Relaxed structures: HfNiGa

Biaxial strain was applied to HfNiGa in the (0001) plane. Positive strain is tensile. The atoms and the rest of the lattice relaxed, so that the only stress is the imposed one.

HfNiGa (P-62m), relaxed in r2SCAN (VASP):
{"group": "P-62m", "cell": {"a": 6.816, "c": 3.375}, "sites": [["Ga", "3g", 0, 0.2607, 0.5], ["Hf", "3f", 0, 0.5978, 0], ["Ni", "1a", 0, 0, 0], ["Ni", "2d", "1/3", "2/3", 0.5]]}

HfNiGa (P-62m), relaxed in PBEsol (GPAW):
{"group": "P-62m", "cell": {"a": 6.809, "c": 3.372}, "sites": [["Ga", "3g", 0, 0.2604, 0.5], ["Hf", "3f", 0, 0.5976, 0], ["Ni", "1a", 0, 0, 0], ["Ni", "2d", "1/3", "2/3", 0.5]]}

HfNiGa (P-62m), -3% biaxial strain in the (0001) plane, relaxed in r2SCAN (VASP):
{"group": "P-62m", "cell": {"a": 6.611, "c": 3.56}, "sites": [["Ga", "3g", 0, 0.2539, 0.5], ["Hf", "3f", 0, 0.5897, 0], ["Ni", "1a", 0, 0, 0], ["Ni", "2d", "1/3", "2/3", 0.5]]}

HfNiGa (P-62m), -3% biaxial strain in the (0001) plane, relaxed in PBEsol (GPAW):
{"group": "P-62m", "cell": {"a": 6.605, "c": 3.556}, "sites": [["Ga", "3g", 0, 0.2544, 0.5], ["Hf", "3f", 0, 0.59, 0], ["Ni", "1a", 0, 0, 0], ["Ni", "2d", "1/3", "2/3", 0.5]]}

HfNiGa (P-62m), -1.5% biaxial strain in the (0001) plane, relaxed in r2SCAN (VASP):
{"group": "P-62m", "cell": {"a": 6.714, "c": 3.449}, "sites": [["Ga", "3g", 0, 0.258, 0.5], ["Hf", "3f", 0, 0.5941, 0], ["Ni", "1a", 0, 0, 0], ["Ni", "2d", "1/3", "2/3", 0.5]]}

HfNiGa (P-62m), -1.5% biaxial strain in the (0001) plane, relaxed in PBEsol (GPAW):
{"group": "P-62m", "cell": {"a": 6.707, "c": 3.449}, "sites": [["Ga", "3g", 0, 0.2578, 0.5], ["Hf", "3f", 0, 0.5939, 0], ["Ni", "1a", 0, 0, 0], ["Ni", "2d", "1/3", "2/3", 0.5]]}

HfNiGa (P-62m), +1.5% biaxial strain in the (0001) plane, relaxed in r2SCAN (VASP):
{"group": "P-62m", "cell": {"a": 6.918, "c": 3.325}, "sites": [["Ga", "3g", 0, 0.2624, 0.5], ["Hf", "3f", 0, 0.6, 0], ["Ni", "1a", 0, 0, 0], ["Ni", "2d", "1/3", "2/3", 0.5]]}

HfNiGa (P-62m), +1.5% biaxial strain in the (0001) plane, relaxed in PBEsol (GPAW):
{"group": "P-62m", "cell": {"a": 6.911, "c": 3.318}, "sites": [["Ga", "3g", 0, 0.262, 0.5], ["Hf", "3f", 0, 0.5997, 0], ["Ni", "1a", 0, 0, 0], ["Ni", "2d", "1/3", "2/3", 0.5]]}

HfNiGa (P-62m), +3% biaxial strain in the (0001) plane, relaxed in r2SCAN (VASP):
{"group": "P-62m", "cell": {"a": 7.02, "c": 3.272}, "sites": [["Ga", "3g", 0, 0.264, 0.5], ["Hf", "3f", 0, 0.6023, 0], ["Ni", "1a", 0, 0, 0], ["Ni", "2d", "1/3", "2/3", 0.5]]}

HfNiGa (P-62m), +3% biaxial strain in the (0001) plane, relaxed in PBEsol (GPAW):
{"group": "P-62m", "cell": {"a": 7.014, "c": 3.257}, "sites": [["Ga", "3g", 0, 0.2639, 0.5], ["Hf", "3f", 0, 0.6024, 0], ["Ni", "1a", 0, 0, 0], ["Ni", "2d", "1/3", "2/3", 0.5]]}

HfNiGa (P-62m), +3% biaxial strain in the (0001) plane, other dimensions held, relaxed in r2SCAN (VASP):
{"group": "P-62m", "cell": {"a": 7.02, "c": 3.375}, "sites": [["Ga", "3g", 0, 0.2623, 0.5], ["Hf", "3f", 0, 0.6001, 0], ["Ni", "1a", 0, 0, 0], ["Ni", "2d", "1/3", "2/3", 0.5]]}

HfNiGa (P-62m), +3% biaxial strain in the (0001) plane, other dimensions held, relaxed in PBEsol (GPAW):
{"group": "P-62m", "cell": {"a": 7.014, "c": 3.372}, "sites": [["Ga", "3g", 0, 0.2618, 0.5], ["Hf", "3f", 0, 0.5997, 0], ["Ni", "1a", 0, 0, 0], ["Ni", "2d", "1/3", "2/3", 0.5]]}
